Relaxed structures: Ta2Mn3Al

Biaxial strain was applied to Ta2Mn3Al in the (001) plane. Positive strain is tensile. The atoms and the rest of the lattice relaxed, so that the only stress is the imposed one.

Ta2Mn3Al (Cmmm), spin-polarized, relaxed in PBEsol (VASP):
{"group": "Cmmm", "cell": {"a": 4.191, "b": 12.63, "c": 3.031}, "sites": [["Al", "2a", 0, 0, 0], ["Mn", "2c", 0, 0.5, 0.5], ["Mn", "4j", 0, 0.1686, 0.5], ["Ta", "4i", 0, 0.3387, 0]]}

Ta2Mn3Al (Cmmm), -2.4% biaxial strain in the (001) plane, spin-polarized, relaxed in PBEsol (VASP):
{"group": "Cmmm", "cell": {"a": 4.09, "b": 12.327, "c": 3.093}, "sites": [["Al", "2a", 0, 0, 0], ["Mn", "2c", 0, 0.5, 0.5], ["Mn", "4j", 0, 0.1679, 0.5], ["Ta", "4i", 0, 0.3392, 0]]}

Ta2Mn3Al (Cmmm), -1.2% biaxial strain in the (001) plane, spin-polarized, relaxed in PBEsol (VASP):
{"group": "Cmmm", "cell": {"a": 4.14, "b": 12.478, "c": 3.061}, "sites": [["Al", "2a", 0, 0, 0], ["Mn", "2c", 0, 0.5, 0.5], ["Mn", "4j", 0, 0.1682, 0.5], ["Ta", "4i", 0, 0.339, 0]]}

Ta2Mn3Al (Cmmm), +1.2% biaxial strain in the (001) plane, spin-polarized, relaxed in PBEsol (VASP):
{"group": "Cmmm", "cell": {"a": 4.241, "b": 12.781, "c": 3.004}, "sites": [["Al", "2a", 0, 0, 0], ["Mn", "2c", 0, 0.5, 0.5], ["Mn", "4j", 0, 0.1689, 0.5], ["Ta", "4i", 0, 0.3384, 0]]}

Ta2Mn3Al (Cmmm), +2.4% biaxial strain in the (001) plane, spin-polarized, relaxed in PBEsol (VASP):
{"group": "Cmmm", "cell": {"a": 4.291, "b": 12.933, "c": 2.98}, "sites": [["Al", "2a", 0, 0, 0], ["Mn", "2c", 0, 0.5, 0.5], ["Mn", "4j", 0, 0.1692, 0.5], ["Ta", "4i", 0, 0.338, 0]]}

Ta2Mn3Al (Cmmm), +2.4% biaxial strain in the (001) plane, other dimensions held, spin-polarized, relaxed in PBEsol (VASP):
{"group": "Cmmm", "cell": {"a": 4.291, "b": 12.933, "c": 3.031}, "sites": [["Al", "2a", 0, 0, 0], ["Mn", "2c", 0, 0.5, 0.5], ["Mn", "4j", 0, 0.1694, 0.5], ["Ta", "4i", 0, 0.3382, 0]]}
